Monoclinic HfVSn2S8 from first principles

HfVSn2S8 was derived from TiVSn2S8 (C2/m; itself made from SnS2 by substitution) by replacing Ti by Hf.

The geometry is from PBEsol (420 eV cutoff) under symmetry constraints. Values from the machine-learned potential MACE-MPA-0 follow a separate relaxation.

Computing times, on virtual CPUs of a shared Intel Xeon (Granite Rapids) server
Method | k-points | One run
PBEsol | 5×5×6 | 1.7 min on 4 CPUs
r2SCAN | 5×5×6 | 1.9 min on 4 CPUs
HSE06 | 3×3×3 | 3 min on 6 CPUs
MACE-MPA-0 | n/a | under 1 s on 1 CPU
One run is the wall time to compute the 12-atom cell from scratch, at fixed geometry with those k-points, plus any analysis of its bands, orbitals and charges, which differs between methods.

The density of states is a broadened average over interpolated bands, and can be 20% or more from the value at the Fermi level itself. The formation energy's elemental references include the S8 molecule. Bulk HfVSn2S8 was computed with parallel spins. At its relaxed geometry under PBEsol, the lower of two antiparallel starts ends within 15 meV per magnetic atom, so the true order is left open.

Property | PBEsol | MACE-MPA-0
Formation energy (eV/atom) | −0.763 | −0.745
Spin moment per atom (μB) | 0.08 | n/a
Volume per atom (Å³) | 21.83 | 22.62
Bulk modulus (GPa) | n/a | 42
Density of states within 0.4 eV of E_F (states/eV per atom) | 0.37 | n/a

It has no band gap in PBEsol, and the states at the Fermi level are mainly V d and S p.

At 0 K, MACE-MPA-0 finds a vibration that is very soft or unstable.

The crystal is monoclinic (C2/m). Its primitive cell in fractional coordinates:
a, b, c = 7.134, 7.134, 6.936 Å; α, β, γ = 117.66°, 117.66°, 61.92°
S 0.2676 0.7379 0.2383
S 0.7379 0.2676 0.2383
S 0.2685 0.2685 0.7641
S 0.2511 0.2511 0.2619
S 0.7324 0.2621 0.7617
S 0.2621 0.7324 0.7617
S 0.7315 0.7315 0.2359
S 0.7489 0.7489 0.7381
Hf 0.5 0.5 0.5
V 0.5 0.5 0
Sn 0.5 0 0
Sn 0 0.5 0